Relaxed structures: Al2NP

In Al2NP, a fraction x of the P atoms was replaced by As. Every composition used one cell of 16 atoms with 4 of these sites, and the atoms and the lattice relaxed.

Al8N4AsP3 (Cm), relaxed in PBEsol (VASP):
{"group": "Cm", "cell": {"a": 11.027, "b": 6.858, "c": 8.324, "beta": 131.4}, "sites": [["Al", "2a", 0.1519, 0, 0.3708], ["Al", "2a", 0.1632, 0.5, 0.371], ["Al", "2a", 0.2863, 0.5, 0.0406], ["Al", "2a", 0.289, 0, 0.0378], ["Al", "4b", 0.0445, 0.2475, 0.6322], ["Al", "4b", 0.4968, 0.2513, 0.9578], ["As", "2a", 0.3791, 0, 0.3902], ["N", "2a", 0.4752, 0.5, 0.0663], ["N", "2a", 0.4805, 0, 0.0679], ["N", "4b", 0.1607, 0.249, 0.9324], ["P", "2a", 0.3867, 0.5, 0.395], ["P", "4b", 0.2422, 0.2514, 0.6078]]}

Al4N2AsP (Cc), relaxed in r2SCAN (VASP):
{"group": "Cc", "cell": {"a": 6.906, "b": 12.493, "c": 6.554, "beta": 121.78}, "sites": [["Al", "4a", 0.2668, 0.4777, 0.0321], ["Al", "4a", 0.2687, 0.0205, 0.5392], ["Al", "4a", 0.4761, 0.3163, 0.4457], ["Al", "4a", 0.4776, 0.1841, 0.9613], ["As", "4a", 0.1848, 0.1963, 0.371], ["N", "4a", 0.4427, 0.4665, 0.3835], ["N", "4a", 0.4447, 0.0341, 0.8915], ["P", "4a", 0.1887, 0.3016, 0.8757]]}

Al4N2AsP (Cc), relaxed in PBEsol (VASP):
{"group": "Cc", "cell": {"a": 6.87, "b": 12.6, "c": 6.502, "beta": 121.89}, "sites": [["Al", "4a", 0.023, 0.3166, 0.5409], ["Al", "4a", 0.0294, 0.1833, 0.0644], ["Al", "4a", 0.2305, 0.4816, 0.9581], ["Al", "4a", 0.232, 0.0199, 0.4666], ["As", "4a", 0.3166, 0.3058, 0.1299], ["N", "4a", 0.0538, 0.4662, 0.6057], ["N", "4a", 0.0566, 0.0329, 0.1151], ["P", "4a", 0.3081, 0.1967, 0.6191]]}

Al8N4As3P (Cm), relaxed in PBEsol (VASP):
{"group": "Cm", "cell": {"a": 11.035, "b": 6.871, "c": 8.421, "beta": 130.81}, "sites": [["Al", "2a", 0.2479, 0.5, 0.9611], ["Al", "2a", 0.2534, 0, 0.9637], ["Al", "2a", 0.2885, 0.5, 0.6386], ["Al", "2a", 0.3006, 0, 0.6382], ["Al", "4b", 0.0371, 0.2487, 0.0345], ["Al", "4b", 0.4005, 0.2463, 0.3649], ["As", "2a", 0.4932, 0.5, 0.6128], ["As", "4b", 0.1318, 0.2482, 0.3891], ["N", "2a", 0.4106, 0.5, 0.9351], ["N", "2a", 0.4142, 0, 0.933], ["N", "4b", 0.228, 0.2491, 0.0656], ["P", "2a", 0.4969, 0, 0.6094]]}

Al2NAs (Pmn21), relaxed in r2SCAN (VASP):
{"group": "Pmn2_1", "cell": {"a": 3.481, "b": 6.331, "c": 5.606}, "sites": [["Al", "2a", 0, 0.0399, 0.4614], ["Al", "2a", 0, 0.3631, 0.0509], ["As", "2a", 0, 0.3933, 0.6263], ["N", "2a", 0, 0.0661, 0.1115]]}

Al2NAs (Pmn21), relaxed in PBEsol (VASP):
{"group": "Pmn2_1", "cell": {"a": 3.436, "b": 6.455, "c": 5.504}, "sites": [["Al", "2a", 0, 0.0335, 0.459], ["Al", "2a", 0, 0.3597, 0.0613], ["As", "2a", 0, 0.3871, 0.6215], ["N", "2a", 0, 0.0647, 0.1081]]}
